Tetragonal Mn3TeSe from first principles

Mn3TeSe was built from Cu3Te2 (P4mm) by making a 1 + 1 superlattice of Te and Se (100) planes, then replacing Cu by Mn.

VASP relaxed the cell in PBEsol, with PBE PAW potentials (Mn_pv, Se, Te), a 520 eV cutoff, Gaussian smearing of 0.1 eV. That geometry also served for r2SCAN (VASP). A copy was also relaxed with the machine-learned potential PET-OMat-S.

Computing times, on virtual CPUs of a shared server
Method | k-points | One run
PBEsol (VASP) | 9×9×6 | 4.1 min on 1 CPU
r2SCAN (VASP) | 9×9×6 | 9.3 min on 4 CPUs
PET-OMat-S | n/a | under 1 s on 1 CPU
One run is the wall time to compute the 5-atom cell from scratch, at fixed geometry with those k-points, plus any analysis of its bands, orbitals and charges, which differs between methods.

The formation energy's elemental references include antiferromagnetic fcc Mn. Bulk Mn3TeSe was computed with parallel spins. At its relaxed geometry under PBEsol, the lower of two antiparallel starts ends about 20 meV per magnetic atom higher, and no other order was tried.

The crystal is tetragonal (P4mm). Its primitive cell in fractional coordinates:
a, b, c = 3.723, 3.723, 5.754 Å; α, β, γ = 90°, 90°, 90°
Mn 0 0.5 0.0208
Mn 0.5 0 0.0208
Mn 0 0 0.7094
Se 0 0 0.2822
Te 0.5 0.5 0.6968

At 0 K, PET-OMat-S finds no imaginary vibration in a supercell of 40 atoms.

Property | Method and value
Formation energy (eV/atom) | PBEsol gives −0.059, PET-OMat-S gives −0.079
Spin moment per atom (μB) | PBEsol gives 1.16, r2SCAN gives 1.81
Volume per atom (Å³) | PBEsol gives 15.95, PET-OMat-S gives 17.87
Bulk modulus (GPa) | PET-OMat-S gives 36

It has no band gap in PBEsol, and the states at the Fermi level are mainly Mn d.